Relaxed structures: Zn4S3Se

A uniaxial stress strained Zn4S3Se along [001]. Positive strain is tensile. Indices refer to the conventional cell of the ordered crystal (Pm). On the hexagonal axes of the simpler crystal in which S and Se aren't told apart, [001] is of the type <10-10>. The atoms and the rest of the lattice relaxed, so that the only stress is the imposed one.

Zn4S3Se (Pm), relaxed in r2SCAN (VASP):
{"group": "Pm", "cell": {"a": 6.325, "b": 3.852, "c": 6.674, "beta": 90.03}, "sites": [["S", "1a", 0.3754, 0, 0.1669], ["S", "1a", 0.8745, 0, 0.8379], ["S", "1b", 0.8762, 0.5, 0.3309], ["Se", "1b", 0.3722, 0.5, 0.6641], ["Zn", "1a", 0.004, 0, 0.1685], ["Zn", "1a", 0.5062, 0, 0.8421], ["Zn", "1b", 0.5059, 0.5, 0.3221], ["Zn", "1b", 0.9855, 0.5, 0.6676]]}

Zn4S3Se (Pm), -0.75% uniaxial strain along [001], relaxed in r2SCAN (VASP):
{"group": "Pm", "cell": {"a": 6.334, "b": 3.862, "c": 6.624, "beta": 90.02}, "sites": [["S", "1a", 0.3751, 0, 0.1682], ["S", "1a", 0.8742, 0, 0.8366], ["S", "1b", 0.8758, 0.5, 0.3295], ["Se", "1b", 0.3717, 0.5, 0.6655], ["Zn", "1a", 0.0045, 0, 0.1685], ["Zn", "1a", 0.5067, 0, 0.8419], ["Zn", "1b", 0.5062, 0.5, 0.3221], ["Zn", "1b", 0.9858, 0.5, 0.6676]]}

Zn4S3Se (Pm), -0.75% uniaxial strain along [001], relaxed in PBEsol (VASP):
{"group": "Pm", "cell": {"a": 6.3, "b": 3.844, "c": 6.589, "beta": 90.01}, "sites": [["S", "1a", 0.3749, 0, 0.17], ["S", "1a", 0.8742, 0, 0.8356], ["S", "1b", 0.8762, 0.5, 0.3281], ["Se", "1b", 0.3715, 0.5, 0.6664], ["Zn", "1a", 0.0046, 0, 0.1669], ["Zn", "1a", 0.5067, 0, 0.8441], ["Zn", "1b", 0.5069, 0.5, 0.3229], ["Zn", "1b", 0.9851, 0.5, 0.666]]}

Zn4S3Se (Pm), -0.75% uniaxial strain along [001], relaxed in LDA (SIESTA):
{"group": "Pm", "cell": {"a": 6.219, "b": 3.803, "c": 6.516, "beta": 90.0}, "sites": [["S", "1a", 0.375, 0, 0.1712], ["S", "1a", 0.8747, 0, 0.8354], ["S", "1b", 0.877, 0.5, 0.3272], ["Se", "1b", 0.3712, 0.5, 0.6664], ["Zn", "1a", 0.0045, 0, 0.1667], ["Zn", "1a", 0.5072, 0, 0.8464], ["Zn", "1b", 0.5078, 0.5, 0.3213], ["Zn", "1b", 0.9826, 0.5, 0.6655]]}

Zn4S3Se (Pm), +0.75% uniaxial strain along [001], relaxed in r2SCAN (VASP):
{"group": "Pm", "cell": {"a": 6.315, "b": 3.841, "c": 6.724, "beta": 90.02}, "sites": [["S", "1a", 0.3757, 0, 0.1663], ["S", "1a", 0.8748, 0, 0.8386], ["S", "1b", 0.8766, 0.5, 0.3316], ["Se", "1b", 0.3727, 0.5, 0.6633], ["Zn", "1a", 0.0036, 0, 0.1677], ["Zn", "1a", 0.5057, 0, 0.8431], ["Zn", "1b", 0.5058, 0.5, 0.3226], ["Zn", "1b", 0.9852, 0.5, 0.6668]]}

Zn4S3Se (Pm), +0.75% uniaxial strain along [001], relaxed in PBEsol (VASP):
{"group": "Pm", "cell": {"a": 6.283, "b": 3.82, "c": 6.688, "beta": 90.03}, "sites": [["S", "1a", 0.3754, 0, 0.1669], ["S", "1a", 0.8748, 0, 0.8383], ["S", "1b", 0.8768, 0.5, 0.3311], ["Se", "1b", 0.3724, 0.5, 0.6634], ["Zn", "1a", 0.0037, 0, 0.1671], ["Zn", "1a", 0.5059, 0, 0.8441], ["Zn", "1b", 0.5063, 0.5, 0.3228], ["Zn", "1b", 0.9847, 0.5, 0.6664]]}

Zn4S3Se (Pm), +0.75% uniaxial strain along [001], relaxed in LDA (SIESTA):
{"group": "Pm", "cell": {"a": 6.2, "b": 3.777, "c": 6.615, "beta": 90.02}, "sites": [["S", "1a", 0.3755, 0, 0.1673], ["S", "1a", 0.8754, 0, 0.8389], ["S", "1b", 0.8776, 0.5, 0.3311], ["Se", "1b", 0.3722, 0.5, 0.6625], ["Zn", "1a", 0.0035, 0, 0.1674], ["Zn", "1a", 0.5064, 0, 0.8457], ["Zn", "1b", 0.5072, 0.5, 0.3207], ["Zn", "1b", 0.9822, 0.5, 0.6664]]}

Zn4S3Se (Pm), +1.5% uniaxial strain along [001], relaxed in r2SCAN (VASP):
{"group": "Pm", "cell": {"a": 6.305, "b": 3.832, "c": 6.774, "beta": 90.02}, "sites": [["S", "1a", 0.3762, 0, 0.1658], ["S", "1a", 0.8752, 0, 0.8389], ["S", "1b", 0.877, 0.5, 0.332], ["Se", "1b", 0.373, 0.5, 0.6629], ["Zn", "1a", 0.0034, 0, 0.1666], ["Zn", "1a", 0.5052, 0, 0.844], ["Zn", "1b", 0.5053, 0.5, 0.3239], ["Zn", "1b", 0.9847, 0.5, 0.6659]]}

Zn4S3Se (Pm), +1.5% uniaxial strain along [001], relaxed in PBEsol (VASP):
{"group": "Pm", "cell": {"a": 6.273, "b": 3.809, "c": 6.738, "beta": 90.04}, "sites": [["S", "1a", 0.3757, 0, 0.1655], ["S", "1a", 0.8752, 0, 0.8396], ["S", "1b", 0.8771, 0.5, 0.3325], ["Se", "1b", 0.3728, 0.5, 0.662], ["Zn", "1a", 0.0032, 0, 0.1672], ["Zn", "1a", 0.5055, 0, 0.844], ["Zn", "1b", 0.506, 0.5, 0.3227], ["Zn", "1b", 0.9845, 0.5, 0.6665]]}

Zn4S3Se (Pm), +1.5% uniaxial strain along [001], relaxed in LDA (SIESTA):
{"group": "Pm", "cell": {"a": 6.19, "b": 3.765, "c": 6.664, "beta": 90.02}, "sites": [["S", "1a", 0.3758, 0, 0.1658], ["S", "1a", 0.8758, 0, 0.8402], ["S", "1b", 0.878, 0.5, 0.3326], ["Se", "1b", 0.3727, 0.5, 0.6611], ["Zn", "1a", 0.0029, 0, 0.1674], ["Zn", "1a", 0.5059, 0, 0.8457], ["Zn", "1b", 0.5069, 0.5, 0.3207], ["Zn", "1b", 0.982, 0.5, 0.6665]]}

Zn4S3Se (Pm), +1.5% uniaxial strain along [001], other dimensions held, relaxed in r2SCAN (VASP):
{"group": "Pm", "cell": {"a": 6.325, "b": 3.851, "c": 6.774, "beta": 90.02}, "sites": [["S", "1a", 0.3762, 0, 0.1664], ["S", "1a", 0.875, 0, 0.8383], ["S", "1b", 0.8769, 0.5, 0.3314], ["Se", "1b", 0.3729, 0.5, 0.6637], ["Zn", "1a", 0.0035, 0, 0.1665], ["Zn", "1a", 0.5053, 0, 0.8439], ["Zn", "1b", 0.5054, 0.5, 0.3241], ["Zn", "1b", 0.9848, 0.5, 0.6658]]}

Zn4S3Se (Pm), +1.5% uniaxial strain along [001], other dimensions held, relaxed in PBEsol (VASP):
{"group": "Pm", "cell": {"a": 6.292, "b": 3.832, "c": 6.738, "beta": 90.02}, "sites": [["S", "1a", 0.3758, 0, 0.1663], ["S", "1a", 0.8751, 0, 0.8388], ["S", "1b", 0.8771, 0.5, 0.3317], ["Se", "1b", 0.3729, 0.5, 0.663], ["Zn", "1a", 0.0033, 0, 0.1671], ["Zn", "1a", 0.5055, 0, 0.844], ["Zn", "1b", 0.5059, 0.5, 0.3228], ["Zn", "1b", 0.9845, 0.5, 0.6665]]}

Zn4S3Se (Pm), +1.5% uniaxial strain along [001], other dimensions held, relaxed in LDA (SIESTA):
{"group": "Pm", "cell": {"a": 6.21, "b": 3.79, "c": 6.664, "beta": 90.01}, "sites": [["S", "1a", 0.3759, 0, 0.1667], ["S", "1a", 0.8757, 0, 0.8393], ["S", "1b", 0.8779, 0.5, 0.3317], ["Se", "1b", 0.3728, 0.5, 0.6621], ["Zn", "1a", 0.003, 0, 0.1673], ["Zn", "1a", 0.5058, 0, 0.8456], ["Zn", "1b", 0.5067, 0.5, 0.3208], ["Zn", "1b", 0.9822, 0.5, 0.6665]]}
